Relaxed structures: Ga2O3

Shear strain was applied to Ga2O3 between [0001] and [1-100]. The strain is the decrease of the right angle between them, in hundredths of a radian. Only the atoms relaxed in the strained cells.

Ga2O3 (R-3c), +1.5% shear strain between [0001] and [1-100], relaxed in PBEsol (VASP):
{"group": "C2/c", "cell": {"a": 8.67, "b": 5.006, "c": 5.3, "beta": 122.18}, "sites": [["Ga", "8f", 0.1064, 0.2498, 0.0677], ["O", "4e", 0, 0.4472, 0.25], ["O", "8f", 0.1516, 0.0989, 0.7502]]}

Ga2O3 (R-3c), +3% shear strain between [0001] and [1-100], relaxed in PBEsol (VASP):
{"group": "C2/c", "cell": {"a": 8.671, "b": 5.006, "c": 5.264, "beta": 121.57}, "sites": [["Ga", "8f", 0.107, 0.2497, 0.0679], ["O", "4e", 0, 0.4473, 0.25], ["O", "8f", 0.1518, 0.0992, 0.7503]]}

Ga2O3 (R-3c), +4.5% shear strain between [0001] and [1-100], relaxed in PBEsol (VASP):
{"group": "C2/c", "cell": {"a": 8.672, "b": 5.006, "c": 5.227, "beta": 120.96}, "sites": [["Ga", "8f", 0.1075, 0.2495, 0.0682], ["O", "4e", 0, 0.4474, 0.25], ["O", "8f", 0.1521, 0.0995, 0.7505]]}
